Relaxed structures: Ni3Sn

Biaxial strain was applied to Ni3Sn in the (001) plane. Positive strain is tensile. The atoms and the rest of the lattice relaxed, so that the only stress is the imposed one.

Ni3Sn (Pm-3m), relaxed in vdW-DF-cx (VASP):
{"group": "Pm-3m", "cell": {"a": 3.687}, "sites": [["Ni", "3c", 0, 0.5, 0.5], ["Sn", "1a", 0, 0, 0]]}

Ni3Sn (Pm-3m), relaxed in revTPSS (VASP):
{"group": "Pm-3m", "cell": {"a": 3.669}, "sites": [["Ni", "3c", 0, 0.5, 0.5], ["Sn", "1a", 0, 0, 0]]}

Ni3Sn (Pm-3m), -1.5% biaxial strain in the (001) plane, relaxed in r2SCAN (our DFT code):
{"group": "P4/mmm", "cell": {"a": 3.633, "c": 3.746}, "sites": [["Ni", "1c", 0.5, 0.5, 0], ["Ni", "2e", 0, 0.5, 0.5], ["Sn", "1a", 0, 0, 0]]}

Ni3Sn (Pm-3m), -1.5% biaxial strain in the (001) plane, relaxed in PBEsol (our DFT code):
{"group": "P4/mmm", "cell": {"a": 3.622, "c": 3.735}, "sites": [["Ni", "1c", 0.5, 0.5, 0], ["Ni", "2e", 0, 0.5, 0.5], ["Sn", "1a", 0, 0, 0]]}

Ni3Sn (Pm-3m), -1.5% biaxial strain in the (001) plane, relaxed in OFR2 (VASP):
{"group": "P4/mmm", "cell": {"a": 3.623, "c": 3.736}, "sites": [["Ni", "1c", 0.5, 0.5, 0], ["Ni", "2e", 0, 0.5, 0.5], ["Sn", "1a", 0, 0, 0]]}

Ni3Sn (Pm-3m), -1.5% biaxial strain in the (001) plane, relaxed in revTPSS (VASP):
{"group": "P4/mmm", "cell": {"a": 3.614, "c": 3.727}, "sites": [["Ni", "1c", 0.5, 0.5, 0], ["Ni", "2e", 0, 0.5, 0.5], ["Sn", "1a", 0, 0, 0]]}

Ni3Sn (Pm-3m), -1.5% biaxial strain in the (001) plane, relaxed in HSE06 (our DFT code):
{"group": "P4/mmm", "cell": {"a": 3.629, "c": 3.742}, "sites": [["Ni", "1c", 0.5, 0.5, 0], ["Ni", "2e", 0, 0.5, 0.5], ["Sn", "1a", 0, 0, 0]]}

Ni3Sn (Pm-3m), -1.5% biaxial strain in the (001) plane, relaxed in HSE12 (our DFT code):
{"group": "P4/mmm", "cell": {"a": 3.619, "c": 3.731}, "sites": [["Ni", "1c", 0.5, 0.5, 0], ["Ni", "2e", 0, 0.5, 0.5], ["Sn", "1a", 0, 0, 0]]}

Ni3Sn (Pm-3m), +1.5% biaxial strain in the (001) plane, relaxed in r2SCAN (our DFT code):
{"group": "P4/mmm", "cell": {"a": 3.744, "c": 3.63}, "sites": [["Ni", "1c", 0.5, 0.5, 0], ["Ni", "2e", 0, 0.5, 0.5], ["Sn", "1a", 0, 0, 0]]}

Ni3Sn (Pm-3m), +1.5% biaxial strain in the (001) plane, relaxed in PBEsol (our DFT code):
{"group": "P4/mmm", "cell": {"a": 3.732, "c": 3.619}, "sites": [["Ni", "1c", 0.5, 0.5, 0], ["Ni", "2e", 0, 0.5, 0.5], ["Sn", "1a", 0, 0, 0]]}

Ni3Sn (Pm-3m), +1.5% biaxial strain in the (001) plane, relaxed in OFR2 (VASP):
{"group": "P4/mmm", "cell": {"a": 3.733, "c": 3.621}, "sites": [["Ni", "1c", 0.5, 0.5, 0], ["Ni", "2e", 0, 0.5, 0.5], ["Sn", "1a", 0, 0, 0]]}

Ni3Sn (Pm-3m), +1.5% biaxial strain in the (001) plane, relaxed in revTPSS (VASP):
{"group": "P4/mmm", "cell": {"a": 3.724, "c": 3.609}, "sites": [["Ni", "1c", 0.5, 0.5, 0], ["Ni", "2e", 0, 0.5, 0.5], ["Sn", "1a", 0, 0, 0]]}

Ni3Sn (Pm-3m), +1.5% biaxial strain in the (001) plane, relaxed in HSE06 (our DFT code):
{"group": "P4/mmm", "cell": {"a": 3.739, "c": 3.626}, "sites": [["Ni", "1c", 0.5, 0.5, 0], ["Ni", "2e", 0, 0.5, 0.5], ["Sn", "1a", 0, 0, 0]]}

Ni3Sn (Pm-3m), +1.5% biaxial strain in the (001) plane, relaxed in HSE12 (our DFT code):
{"group": "P4/mmm", "cell": {"a": 3.729, "c": 3.618}, "sites": [["Ni", "1c", 0.5, 0.5, 0], ["Ni", "2e", 0, 0.5, 0.5], ["Sn", "1a", 0, 0, 0]]}

Ni3Sn (Pm-3m), +3% biaxial strain in the (001) plane, relaxed in r2SCAN (our DFT code):
{"group": "P4/mmm", "cell": {"a": 3.799, "c": 3.569}, "sites": [["Ni", "1c", 0.5, 0.5, 0], ["Ni", "2e", 0, 0.5, 0.5], ["Sn", "1a", 0, 0, 0]]}

Ni3Sn (Pm-3m), +3% biaxial strain in the (001) plane, relaxed in PBEsol (our DFT code):
{"group": "P4/mmm", "cell": {"a": 3.788, "c": 3.558}, "sites": [["Ni", "1c", 0.5, 0.5, 0], ["Ni", "2e", 0, 0.5, 0.5], ["Sn", "1a", 0, 0, 0]]}

Ni3Sn (Pm-3m), +3% biaxial strain in the (001) plane, relaxed in vdW-DF-cx (VASP):
{"group": "P4/mmm", "cell": {"a": 3.798, "c": 3.566}, "sites": [["Ni", "1c", 0.5, 0.5, 0], ["Ni", "2e", 0, 0.5, 0.5], ["Sn", "1a", 0, 0, 0]]}

Ni3Sn (Pm-3m), +3% biaxial strain in the (001) plane, relaxed in OFR2 (VASP):
{"group": "P4/mmm", "cell": {"a": 3.788, "c": 3.559}, "sites": [["Ni", "1c", 0.5, 0.5, 0], ["Ni", "2e", 0, 0.5, 0.5], ["Sn", "1a", 0, 0, 0]]}

Ni3Sn (Pm-3m), +3% biaxial strain in the (001) plane, relaxed in revTPSS (VASP):
{"group": "P4/mmm", "cell": {"a": 3.779, "c": 3.548}, "sites": [["Ni", "1c", 0.5, 0.5, 0], ["Ni", "2e", 0, 0.5, 0.5], ["Sn", "1a", 0, 0, 0]]}

Ni3Sn (Pm-3m), +3% biaxial strain in the (001) plane, relaxed in HSE06 (our DFT code):
{"group": "P4/mmm", "cell": {"a": 3.795, "c": 3.565}, "sites": [["Ni", "1c", 0.5, 0.5, 0], ["Ni", "2e", 0, 0.5, 0.5], ["Sn", "1a", 0, 0, 0]]}

Ni3Sn (Pm-3m), +3% biaxial strain in the (001) plane, relaxed in HSE12 (our DFT code):
{"group": "P4/mmm", "cell": {"a": 3.784, "c": 3.557}, "sites": [["Ni", "1c", 0.5, 0.5, 0], ["Ni", "2e", 0, 0.5, 0.5], ["Sn", "1a", 0, 0, 0]]}

Ni3Sn (Pm-3m), +3% biaxial strain in the (001) plane, other dimensions held, relaxed in r2SCAN (our DFT code):
{"group": "P4/mmm", "cell": {"a": 3.799, "c": 3.688}, "sites": [["Ni", "1c", 0.5, 0.5, 0], ["Ni", "2e", 0, 0.5, 0.5], ["Sn", "1a", 0, 0, 0]]}

Ni3Sn (Pm-3m), +3% biaxial strain in the (001) plane, other dimensions held, relaxed in PBEsol (our DFT code):
{"group": "P4/mmm", "cell": {"a": 3.788, "c": 3.677}, "sites": [["Ni", "1c", 0.5, 0.5, 0], ["Ni", "2e", 0, 0.5, 0.5], ["Sn", "1a", 0, 0, 0]]}

Ni3Sn (Pm-3m), +3% biaxial strain in the (001) plane, other dimensions held, relaxed in OFR2 (VASP):
{"group": "P4/mmm", "cell": {"a": 3.788, "c": 3.678}, "sites": [["Ni", "1c", 0.5, 0.5, 0], ["Ni", "2e", 0, 0.5, 0.5], ["Sn", "1a", 0, 0, 0]]}

Ni3Sn (Pm-3m), +3% biaxial strain in the (001) plane, other dimensions held, relaxed in revTPSS (VASP):
{"group": "P4/mmm", "cell": {"a": 3.779, "c": 3.669}, "sites": [["Ni", "1c", 0.5, 0.5, 0], ["Ni", "2e", 0, 0.5, 0.5], ["Sn", "1a", 0, 0, 0]]}

Ni3Sn (Pm-3m), +3% biaxial strain in the (001) plane, other dimensions held, relaxed in HSE06 (our DFT code):
{"group": "P4/mmm", "cell": {"a": 3.795, "c": 3.684}, "sites": [["Ni", "1c", 0.5, 0.5, 0], ["Ni", "2e", 0, 0.5, 0.5], ["Sn", "1a", 0, 0, 0]]}

Ni3Sn (Pm-3m), +3% biaxial strain in the (001) plane, other dimensions held, relaxed in HSE12 (our DFT code):
{"group": "P4/mmm", "cell": {"a": 3.784, "c": 3.674}, "sites": [["Ni", "1c", 0.5, 0.5, 0], ["Ni", "2e", 0, 0.5, 0.5], ["Sn", "1a", 0, 0, 0]]}
